Relaxed structures: CuZn

Biaxial strain was applied to CuZn in the (111) plane. Positive strain is tensile. The atoms and the rest of the lattice relaxed, so that the only stress is the imposed one.

CuZn (Pm-3m), -1.5% biaxial strain in the (111) plane, relaxed in PBEsol (VASP):
{"group": "R-3m", "cell": {"a": 4.058, "c": 5.092}, "sites": [["Cu", "3a", 0, 0, 0], ["Zn", "3b", 0, 0, 0.5]]}

CuZn (Pm-3m), -1.5% biaxial strain in the (111) plane, relaxed in WC (GPAW):
{"group": "R-3m", "cell": {"a": 4.061, "c": 5.097}, "sites": [["Cu", "3a", 0, 0, 0], ["Zn", "3b", 0, 0, 0.5]]}

CuZn (Pm-3m), -1.5% biaxial strain in the (111) plane, relaxed in LDA (SIESTA):
{"group": "R-3m", "cell": {"a": 3.985, "c": 4.998}, "sites": [["Cu", "3a", 0, 0, 0], ["Zn", "3b", 0, 0, 0.5]]}

CuZn (Pm-3m), -0.75% biaxial strain in the (111) plane, relaxed in PBEsol (VASP):
{"group": "R-3m", "cell": {"a": 4.089, "c": 5.071}, "sites": [["Cu", "3a", 0, 0, 0], ["Zn", "3b", 0, 0, 0.5]]}

CuZn (Pm-3m), -0.75% biaxial strain in the (111) plane, relaxed in WC (GPAW):
{"group": "R-3m", "cell": {"a": 4.092, "c": 5.075}, "sites": [["Cu", "3a", 0, 0, 0], ["Zn", "3b", 0, 0, 0.5]]}

CuZn (Pm-3m), -0.75% biaxial strain in the (111) plane, relaxed in LDA (SIESTA):
{"group": "R-3m", "cell": {"a": 4.016, "c": 4.978}, "sites": [["Cu", "3a", 0, 0, 0], ["Zn", "3b", 0, 0, 0.5]]}

CuZn (Pm-3m), +0.75% biaxial strain in the (111) plane, relaxed in PBEsol (VASP):
{"group": "R-3m", "cell": {"a": 4.151, "c": 5.021}, "sites": [["Cu", "3a", 0, 0, 0], ["Zn", "3b", 0, 0, 0.5]]}

CuZn (Pm-3m), +0.75% biaxial strain in the (111) plane, relaxed in WC (GPAW):
{"group": "R-3m", "cell": {"a": 4.154, "c": 5.026}, "sites": [["Cu", "3a", 0, 0, 0], ["Zn", "3b", 0, 0, 0.5]]}

CuZn (Pm-3m), +0.75% biaxial strain in the (111) plane, relaxed in LDA (SIESTA):
{"group": "R-3m", "cell": {"a": 4.077, "c": 4.936}, "sites": [["Cu", "3a", 0, 0, 0], ["Zn", "3b", 0, 0, 0.5]]}

CuZn (Pm-3m), +1.5% biaxial strain in the (111) plane, relaxed in PBEsol (VASP):
{"group": "R-3m", "cell": {"a": 4.182, "c": 5.003}, "sites": [["Cu", "3a", 0, 0, 0], ["Zn", "3b", 0, 0, 0.5]]}

CuZn (Pm-3m), +1.5% biaxial strain in the (111) plane, relaxed in WC (GPAW):
{"group": "R-3m", "cell": {"a": 4.185, "c": 5.007}, "sites": [["Cu", "3a", 0, 0, 0], ["Zn", "3b", 0, 0, 0.5]]}

CuZn (Pm-3m), +1.5% biaxial strain in the (111) plane, relaxed in r2SCAN (GPAW):
{"group": "R-3m", "cell": {"a": 4.202, "c": 5.027}, "sites": [["Cu", "3a", 0, 0, 0], ["Zn", "3b", 0, 0, 0.5]]}

CuZn (Pm-3m), +1.5% biaxial strain in the (111) plane, relaxed in LDA (SIESTA):
{"group": "R-3m", "cell": {"a": 4.107, "c": 4.921}, "sites": [["Cu", "3a", 0, 0, 0], ["Zn", "3b", 0, 0, 0.5]]}

CuZn (Pm-3m), +1.5% biaxial strain in the (111) plane, other dimensions held, relaxed in PBEsol (VASP):
{"group": "R-3m", "cell": {"a": 4.182, "c": 5.046}, "sites": [["Cu", "3a", 0, 0, 0], ["Zn", "3b", 0, 0, 0.5]]}

CuZn (Pm-3m), +1.5% biaxial strain in the (111) plane, other dimensions held, relaxed in WC (GPAW):
{"group": "R-3m", "cell": {"a": 4.185, "c": 5.05}, "sites": [["Cu", "3a", 0, 0, 0], ["Zn", "3b", 0, 0, 0.5]]}

CuZn (Pm-3m), +1.5% biaxial strain in the (111) plane, other dimensions held, relaxed in LDA (SIESTA):
{"group": "R-3m", "cell": {"a": 4.107, "c": 4.956}, "sites": [["Cu", "3a", 0, 0, 0], ["Zn", "3b", 0, 0, 0.5]]}
